Relaxed structures: Fe3NiB2

Films of Fe3NiB2 with (110) faces were cut to different thicknesses. Each has the bulk's composition, and bare surfaces. Indices refer to the conventional cell of the ordered crystal (Fmm2). On the tetragonal axes of the simpler crystal in which Fe and Ni aren't told apart, (110) is of the type {112}. The in-plane lattice was held at the bulk's, and all atoms relaxed.

The (110) surface of Fe3NiB2 (Fmm2), 3.6 Å film, spin-polarized, relaxed in PBEsol (VASP):
12
Lattice="4.0883 0 0 0 7.0932 0 0 0 15.9717" pbc="T T F"
Fe 2.082 3.546 6.762
Ni 1.061 5.832 7.022
Fe 1.103 1.223 7.057
B 3.144 1.89 7.25
B 3.146 5.235 7.188
Fe 3.079 0.006 7.986
Fe 0.099 3.553 7.986
B 0.035 5.437 8.722
B 0.033 1.689 8.784
Ni 2.117 2.285 8.949
Fe 2.076 4.77 8.914
Fe 1.096 0 9.21

The (110) surface of Fe3NiB2 (Fmm2), 5.4 Å film, spin-polarized, relaxed in PBEsol (VASP):
18
Lattice="4.0883 0 0 0 7.0932 0 0 0 17.7655" pbc="T T F"
Fe 2.12 3.559 6.576
Fe 1.084 1.187 7.118
Ni 1.066 5.864 7.143
B 3.151 1.827 7.185
B 3.174 5.286 7.197
Fe 0.107 3.538 7.691
Fe 3.098 0.012 8.151
B 0.075 1.759 8.883
Ni 2.119 2.381 8.883
Fe 2.119 4.725 8.883
B 0.075 5.337 8.883
Fe 1.14 0.012 9.614
Fe 0.042 3.538 10.074
Fe 3.154 1.187 10.647
B 1.087 1.827 10.581
B 1.064 5.286 10.568
Ni 3.172 5.864 10.622
Fe 2.118 3.559 11.19

The (110) surface of Fe3NiB2 (Fmm2), 7.2 Å film, spin-polarized, relaxed in PBEsol (VASP):
24
Lattice="4.0883 0 0 0 7.0932 0 0 0 19.5594" pbc="T T F"
Fe 2.089 3.55 6.601
Fe 1.093 1.203 7.119
Ni 1.074 5.848 7.132
B 3.131 1.845 7.206
B 3.142 5.264 7.202
Fe 0.092 3.538 7.706
Fe 3.105 0.009 8.087
B 0.044 5.315 8.829
B 0.045 1.785 8.856
Fe 2.083 4.715 8.941
Ni 2.083 2.389 8.96
Fe 1.128 0.005 9.42
Fe 0.081 3.551 10.139
Fe 3.214 1.168 10.618
Ni 3.215 5.935 10.6
B 1.165 1.769 10.73
B 1.165 5.332 10.703
Fe 2.193 3.556 11.473
Fe 1.117 7.085 11.854
B 2.155 1.717 12.357
Ni 0.135 2.301 12.427
Fe 0.116 4.75 12.441
B 2.167 5.392 12.353
Fe 3.209 0.003 12.958
